Relaxed structures: Pb2HfTiO6

In Pb2HfTiO6 at 3 GPa, every Hf atom was replaced by Zr or Sn. Each began in the structure of Pb2HfTiO6, and the atoms and the lattice relaxed at 3 GPa within its symmetry.

Pb2ZrTiO6 (P4/mmm), at 3 GPa, relaxed in PBEsol (VASP):
{"group": "P4/mmm", "cell": {"a": 4.032, "c": 7.981}, "sites": [["O", "2e", 0, 0.5, 0.5], ["O", "2f", 0, 0.5, 0], ["O", "2h", 0.5, 0.5, 0.2376], ["Pb", "2g", 0, 0, 0.2366], ["Ti", "1c", 0.5, 0.5, 0], ["Zr", "1d", 0.5, 0.5, 0.5]]}

Pb2SnTiO6 (P4/mmm), at 3 GPa, relaxed in PBEsol (VASP):
{"group": "P4/mmm", "cell": {"a": 3.988, "c": 7.925}, "sites": [["O", "2e", 0, 0.5, 0.5], ["O", "2f", 0, 0.5, 0], ["O", "2h", 0.5, 0.5, 0.2407], ["Pb", "2g", 0, 0, 0.2401], ["Sn", "1d", 0.5, 0.5, 0.5], ["Ti", "1c", 0.5, 0.5, 0]]}
